Relaxed structures: HfW3Mo2N6

Biaxial strain was applied to HfW3Mo2N6 in the (001) plane. Positive strain is tensile. Indices refer to the conventional cell of the ordered crystal (C2/m). On the hexagonal axes of the simpler crystal in which Mo and Hf aren't told apart, (001) is of the type {0001}. The atoms and the rest of the lattice relaxed, so that the only stress is the imposed one.

HfW3Mo2N6 (C2/m), -1.2% biaxial strain in the (001) plane, relaxed in PBE (Quantum ESPRESSO):
{"group": "C2/m", "cell": {"a": 14.755, "b": 2.863, "c": 5.825, "beta": 90.12}, "sites": [["Hf", "2b", 0, 0.5, 0], ["Mo", "4i", 0.172, 0, 0.0001], ["N", "4i", 0.056, 0, 0.2539], ["N", "4i", 0.1132, 0.5, 0.7472], ["N", "4i", 0.2215, 0.5, 0.2544], ["W", "2d", 0, 0.5, 0.5], ["W", "4i", 0.1668, 0, 0.4999]]}

HfW3Mo2N6 (C2/m), -2.4% biaxial strain in the (001) plane, relaxed in PBE (Quantum ESPRESSO):
{"group": "C2/m", "cell": {"a": 14.576, "b": 2.828, "c": 5.863, "beta": 90.11}, "sites": [["Hf", "2b", 0, 0.5, 0], ["Mo", "4i", 0.1718, 0, 0.0002], ["N", "4i", 0.0561, 0, 0.2544], ["N", "4i", 0.1132, 0.5, 0.7472], ["N", "4i", 0.2214, 0.5, 0.2535], ["W", "2d", 0, 0.5, 0.5], ["W", "4i", 0.1668, 0, 0.5]]}

HfW3Mo2N6 (C2/m), -3.6% biaxial strain in the (001) plane, relaxed in PBE (Quantum ESPRESSO):
{"group": "C2/m", "cell": {"a": 14.397, "b": 2.793, "c": 5.904, "beta": 90.11}, "sites": [["Hf", "2b", 0, 0.5, 0], ["Mo", "4i", 0.1717, 0, 0.0002], ["N", "4i", 0.0562, 0, 0.2548], ["N", "4i", 0.1133, 0.5, 0.7471], ["N", "4i", 0.2213, 0.5, 0.2528], ["W", "2d", 0, 0.5, 0.5], ["W", "4i", 0.1668, 0, 0.4999]]}

HfW3Mo2N6 (C2/m), -3.6% biaxial strain in the (001) plane, other dimensions held, relaxed in PBE (Quantum ESPRESSO):
{"group": "C2/m", "cell": {"a": 14.397, "b": 2.793, "c": 5.787, "beta": 90.11}, "sites": [["Hf", "2b", 0, 0.5, 0], ["Mo", "4i", 0.1714, 0, 0.0003], ["N", "4i", 0.0563, 0, 0.254], ["N", "4i", 0.1133, 0.5, 0.748], ["N", "4i", 0.2213, 0.5, 0.2532], ["W", "2d", 0, 0.5, 0.5], ["W", "4i", 0.1669, 0, 0.5001]]}
